Relaxed structures: YScTa2O8

A uniaxial stress strained YScTa2O8 along [100]. Positive strain is tensile. Indices refer to the conventional cell of the ordered crystal (P2). The atoms and the rest of the lattice relaxed, so that the only stress is the imposed one.

YScTa2O8 (P2), -1.5% uniaxial strain along [100], relaxed in LDA (VASP):
{"group": "P2", "cell": {"a": 4.889, "b": 5.582, "c": 5.155, "beta": 93.71}, "sites": [["O", "2e", 0.2383, 0.8916, 0.837], ["O", "2e", 0.2407, 0.0964, 0.3578], ["O", "2e", 0.265, 0.5927, 0.2897], ["O", "2e", 0.2929, 0.4112, 0.7922], ["Sc", "1b", 0, 0.8061, 0.5], ["Ta", "1c", 0.5, 0.6855, 0], ["Ta", "1d", 0.5, 0.3169, 0.5], ["Y", "1a", 0, 0.2076, 0]]}

YScTa2O8 (P2), -0.75% uniaxial strain along [100], relaxed in LDA (VASP):
{"group": "P2", "cell": {"a": 4.927, "b": 5.537, "c": 5.142, "beta": 94.05}, "sites": [["O", "2e", 0.2387, 0.8951, 0.8361], ["O", "2e", 0.2411, 0.0928, 0.3561], ["O", "2e", 0.2635, 0.5894, 0.2849], ["O", "2e", 0.2921, 0.4139, 0.7879], ["Sc", "1b", 0, 0.8022, 0.5], ["Ta", "1c", 0.5, 0.6881, 0], ["Ta", "1d", 0.5, 0.3137, 0.5], ["Y", "1a", 0, 0.2136, 0]]}

YScTa2O8 (P2), +0.75% uniaxial strain along [100], relaxed in LDA (VASP):
{"group": "P2", "cell": {"a": 5.001, "b": 5.429, "c": 5.119, "beta": 94.93}, "sites": [["O", "2e", 0.2402, 0.9044, 0.8336], ["O", "2e", 0.2427, 0.0834, 0.3519], ["O", "2e", 0.2602, 0.5808, 0.2719], ["O", "2e", 0.2875, 0.422, 0.775], ["Sc", "1b", 0, 0.7921, 0.5], ["Ta", "1c", 0.5, 0.694, 0], ["Ta", "1d", 0.5, 0.3065, 0.5], ["Y", "1a", 0, 0.2264, 0]]}

YScTa2O8 (P2), +1.5% uniaxial strain along [100], relaxed in LDA (VASP):
{"group": "P2", "cell": {"a": 5.038, "b": 5.391, "c": 5.109, "beta": 95.23}, "sites": [["O", "2e", 0.2405, 0.9071, 0.833], ["O", "2e", 0.2433, 0.0804, 0.3507], ["O", "2e", 0.2602, 0.5783, 0.268], ["O", "2e", 0.2861, 0.4246, 0.7708], ["Sc", "1b", 0, 0.7888, 0.5], ["Ta", "1c", 0.5, 0.6959, 0], ["Ta", "1d", 0.5, 0.3044, 0.5], ["Y", "1a", 0, 0.23, 0]]}

YScTa2O8 (P2), +1.5% uniaxial strain along [100], other dimensions held, relaxed in LDA (VASP):
{"group": "P2", "cell": {"a": 5.039, "b": 5.48, "c": 5.13, "beta": 94.57}, "sites": [["O", "2e", 0.2385, 0.8972, 0.8365], ["O", "2e", 0.2409, 0.0906, 0.3556], ["O", "2e", 0.2654, 0.5874, 0.2816], ["O", "2e", 0.2942, 0.4145, 0.7853], ["Sc", "1b", 0, 0.7993, 0.5], ["Ta", "1c", 0.5, 0.6904, 0], ["Ta", "1d", 0.5, 0.3106, 0.5], ["Y", "1a", 0, 0.2203, 0]]}
